Relaxed structures: NaH2N

A uniaxial stress strained NaH2N along [001]. Positive strain is tensile. The atoms and the rest of the lattice relaxed, so that the only stress is the imposed one.

NaH2N (Fddd), relaxed in PBEsol (VASP):
{"group": "Fddd", "origin": 2, "cell": {"a": 7.777, "b": 9.018, "c": 10.145}, "sites": [["H", "32h", 0.0457, 0.3392, 0.8029], ["N", "16e", 0.1199, 0.375, 0.375], ["Na", "16g", 0.125, 0.125, 0.2722]]}

NaH2N (Fddd), relaxed in PBEsol+D3(BJ) (SIESTA):
{"group": "Fddd", "origin": 2, "cell": {"a": 7.309, "b": 9.065, "c": 9.669}, "sites": [["H", "32h", 0.0246, 0.3406, 0.7985], ["N", "16e", 0.1173, 0.375, 0.875], ["Na", "16g", 0.125, 0.125, 0.2784]]}

NaH2N (Fddd), +1.5% uniaxial strain along [001], relaxed in PBEsol (VASP):
{"group": "Fddd", "origin": 2, "cell": {"a": 7.77, "b": 8.976, "c": 10.288}, "sites": [["H", "32h", 0.046, 0.3378, 0.8044], ["N", "16e", 0.1195, 0.375, 0.375], ["Na", "16g", 0.125, 0.125, 0.2709]]}

NaH2N (Fddd), +1.5% uniaxial strain along [001], relaxed in PBEsol+D3(BJ) (SIESTA):
{"group": "Fddd", "origin": 2, "cell": {"a": 7.288, "b": 9.028, "c": 9.817}, "sites": [["H", "32h", 0.0245, 0.3398, 0.7999], ["N", "16e", 0.1175, 0.375, 0.875], ["Na", "16g", 0.125, 0.125, 0.2771]]}

NaH2N (Fddd), +3% uniaxial strain along [001], relaxed in PBEsol (VASP):
{"group": "Fddd", "origin": 2, "cell": {"a": 7.782, "b": 8.925, "c": 10.44}, "sites": [["H", "32h", 0.047, 0.3357, 0.8061], ["N", "16e", 0.1186, 0.375, 0.375], ["Na", "16g", 0.125, 0.125, 0.2694]]}

NaH2N (Fddd), +3% uniaxial strain along [001], relaxed in PBEsol+D3(BJ) (SIESTA):
{"group": "Fddd", "origin": 2, "cell": {"a": 7.269, "b": 8.994, "c": 9.962}, "sites": [["H", "32h", 0.0245, 0.3391, 0.8012], ["N", "16e", 0.1177, 0.375, 0.875], ["Na", "16g", 0.125, 0.125, 0.2761]]}

NaH2N (Fddd), +4.5% uniaxial strain along [001], relaxed in PBEsol (VASP):
{"group": "Fddd", "origin": 2, "cell": {"a": 7.807, "b": 8.87, "c": 10.592}, "sites": [["H", "32h", 0.0485, 0.3332, 0.8081], ["N", "16e", 0.1175, 0.375, 0.375], ["Na", "16g", 0.125, 0.125, 0.2677]]}

NaH2N (Fddd), +4.5% uniaxial strain along [001], relaxed in PBEsol+D3(BJ) (SIESTA) (doubtful: it relaxed to a cell whose proportions differ from the given one's by over 8%):
{"group": "Fddd", "origin": 2, "cell": {"a": 7.25, "b": 8.959, "c": 10.107}, "sites": [["H", "32h", 0.0245, 0.338, 0.8027], ["N", "16e", 0.118, 0.375, 0.875], ["Na", "16g", 0.125, 0.125, 0.2752]]}

NaH2N (Fddd), +4.5% uniaxial strain along [001], other dimensions held, relaxed in PBEsol (VASP):
{"group": "Fddd", "origin": 2, "cell": {"a": 7.769, "b": 9.022, "c": 10.592}, "sites": [["H", "32h", 0.0476, 0.3347, 0.8078], ["N", "16e", 0.1179, 0.375, 0.375], ["Na", "16g", 0.125, 0.125, 0.2688]]}

NaH2N (Fddd), +4.5% uniaxial strain along [001], other dimensions held, relaxed in PBEsol+D3(BJ) (SIESTA):
{"group": "Fddd", "origin": 2, "cell": {"a": 7.309, "b": 9.064, "c": 10.107}, "sites": [["H", "32h", 0.0266, 0.3383, 0.8027], ["N", "16e", 0.1194, 0.375, 0.875], ["Na", "16g", 0.125, 0.125, 0.2756]]}
